Computed properties of Cu4Sb (I4/m)

Cu4Sb was modelled from Cu4As (I4/m) by replacing As by Sb.

PBEsol: plane-wave DFT, gave the structure
HSE06: hybrid DFT, relaxed for itself
MACE-MPA-0: machine-learned potential, relaxed for itself
HSE12: hybrid DFT, relaxed for itself

Computing times, on virtual CPUs of a shared AMD EPYC server
Method | k-points | One run
PBEsol | 11×11×11 | 43 s on 1 CPU
r2SCAN | 11×11×11 | 34 s on 1 CPU
HSE06 | 9×9×9 | 30 s on 8 CPUs
HSE12 | 9×9×9 | 31 s on 8 CPUs
MACE-MPA-0 | n/a | under 1 s on 1 CPU
One run is the wall time to compute the 5-atom cell from scratch, at fixed geometry with those k-points, plus any analysis of its bands, orbitals and charges, which differs between methods.

PBEsol: This metal's shear constants change too much with the k-mesh or smearing to give. HSE06 tends to make a metal's bands too wide and its moments too large, so a GGA is often nearer to measurement. HSE12 tends to make a metal's bands too wide and its moments too large, so a GGA is often nearer to measurement. HSE12 is a refit of the screened hybrid HSE06, with more exact exchange. The density of states is a broadened average over interpolated bands, and can be 20% or more from the value at the Fermi level itself.

Formation energy (eV/atom): PBEsol gives 0.076, HSE06 gives 0.013, MACE-MPA-0 gives 0.062
Volume per atom (Å³): PBEsol gives 13.53, HSE06 gives 14.23, MACE-MPA-0 gives 14.18, HSE12 gives 14.22
Bulk modulus (GPa): PBEsol gives 130, HSE06 gives 104, MACE-MPA-0 gives 107, HSE12 gives 103
Density of states at E_F (states/eV per atom): PBEsol gives 0.29, HSE06 gives 0.23, HSE12 gives 0.22
Highest phonon at Γ (cm⁻¹): PBEsol gives 192, HSE06 gives 175, MACE-MPA-0 gives 176, HSE12 gives 174

It has no band gap in PBEsol, and the states at the Fermi level are mainly Sb p, Cu s and Cu d. It has none in HSE06 or HSE12 either.

At 0 K, PBEsol finds no imaginary vibration at the zone centre. In PBEsol it is unstable against its elements.

The crystal is tetragonal (I4/m). Its primitive cell in POSCAR format:
Cu4Sb
1.0
-4.2507 -1.8718 0
4.2507 -1.8718 0
0 1.8718 4.2507
Cu Sb
4 1
Direct
0.1871 0.4026 0.5897
0.8129 0.5974 0.4103
0.5974 0.1871 0.7845
0.4026 0.8129 0.2155
0 0 0